Crystal record: FeCu3Co4Mn4Ni4 (I4mm)

FeCu3Co4Mn4Ni4 was derived from FeCoPtNi (P4mm; itself made from CoFe by substitution) by replacing Pt by Mn, then replacing 75% of the Fe by Cu in an ordered pattern.

How was it computed?
We optimised the atoms and lattice with plane-wave PBE in VASP, keeping the symmetry. For comparison we relaxed it with the machine-learned potential PET-OMat-S.

Computing times, on virtual CPUs of a shared Intel Xeon (Granite Rapids) server
Method | k-points | One run
PBE (VASP) | 6×6×6 | 4.9 min on 16 CPUs
PET-OMat-S | n/a | under 1 s on 1 CPU
One run is the wall time to compute the 16-atom cell from scratch, at fixed geometry with those k-points, plus any analysis of its bands, orbitals and charges, which differs between methods.

The formation energy's elemental references include antiferromagnetic fcc Mn. The spins were started parallel, and another order may lie lower.

Where are the atoms?
The crystal is tetragonal (I4mm). Its primitive cell in fractional coordinates:
a, b, c = 5.766, 5.766, 6.901 Å; α, β, γ = 114.69°, 65.31°, 90°
Cu 0.0012 0.9988 0.9977
Cu 0.0002 0.4998 0.9995
Cu 0.5002 0.9998 0.9995
Fe 0.4939 0.5061 0.0123
Co 0.1274 0.8726 0.2541
Co 0.1274 0.3814 0.2541
Co 0.6186 0.8726 0.2541
Co 0.6186 0.3814 0.2541
Ni 0.8693 0.1307 0.7478
Ni 0.8693 0.6171 0.7478
Ni 0.3829 0.1307 0.7478
Ni 0.3829 0.6171 0.7478
Mn 0.7565 0.2435 0.487
Mn 0.7527 0.7473 0.4945
Mn 0.2527 0.2473 0.4945
Mn 0.2462 0.7538 0.5076

What does the calculation predict?
Property | PBE | PET-OMat-S
Formation energy (eV/atom) | 0.041 | 0.033
Spin moment per atom (μB) | 1.32 | n/a
Volume per atom (Å³) | 11.57 | 11.58
Bulk modulus (GPa) | n/a | 167

It has no band gap in PBE, and the states at the Fermi level are mainly Co d, Mn d and Ni d.

What is known of its stability?
At 0 K, PET-OMat-S finds no imaginary vibration at the zone centre. In PBE it is unstable against its elements.